Crystal record: MgRuPBi (R3m)

MgRuPBi was modelled from CdRuPAs (R3m; itself made from InP by substitution) by replacing As by Bi, then replacing Cd by Mg.

How was it computed?
The DFT code relaxed the cell in PBE, with the DFT code's soft PAW datasets, plane waves to 420 eV, Gaussian smearing of 0.1 eV. A copy was also relaxed with the machine-learned potential SevenNet-0.

Computing times, on virtual CPUs of a shared Intel Xeon (Granite Rapids) server
Method | k-points | One run
PBE | 13×13×13 | 3.6 min on 1 CPU
r2SCAN | 13×13×13 | 1.9 min on 1 CPU
SevenNet-0 | n/a | under 1 s on 1 CPU
One run is the wall time to compute the 4-atom cell from scratch, at fixed geometry with those k-points, plus any analysis of its bands, orbitals and charges, which differs between methods.

The density of states is a broadened average over interpolated bands, and can be 20% or more from the value at the Fermi level itself. The formation energy's elemental references include orthorhombic P. The Fermi velocity is from interpolated bands, which at times puts it 10 to 20% too low.

Where are the atoms?
The crystal is trigonal (R3m). Its primitive cell in POSCAR format:
MgRuPBi
1.0
-3.6607 0 0
1.8304 -3.1703 0
1.8304 1.0568 7.6142
P Bi Ru Mg
1 1 1 1
Direct
0.6826 0.8413 0.5239
0.8149 0.4075 0.2224
0.0816 0.5408 0.6223
0.9209 0.9605 0.8814

What does the calculation predict?
Formation energy (eV/atom): PBE gives −0.055, SevenNet-0 gives −0.148
Volume per atom (Å³): PBE gives 22.09, SevenNet-0 gives 22.47
Density of states at E_F (states/eV per atom): PBE gives 0.60
Mean Fermi velocity (10⁵ m/s): PBE gives 4.8

It has no band gap in PBE.

What is known of its stability?
At 0 K, SevenNet-0 finds it unstable against strain.